Relaxed structures: TiW2TaSi4

In TiW2TaSi4, every Ta atom was replaced by V, Zr or Nb. Each began in the structure of TiW2TaSi4, and the atoms and the lattice relaxed within its symmetry.

TiW2ZrSi4 (Pmm2), held on the lattice of TiW2TaSi4, relaxed in PBE (VASP):
{"group": "Pmm2", "cell": {"a": 3.02, "b": 7.754, "c": 5.211}, "sites": [["Si", "2g", 0, 0.2358, 0.6434], ["Si", "2h", 0.5, 0.2419, 0.1234], ["Ti", "1b", 0, 0.5, 0.9671], ["W", "1a", 0, 0, 0.9705], ["W", "1c", 0.5, 0, 0.466], ["Zr", "1d", 0.5, 0.5, 0.469]]}
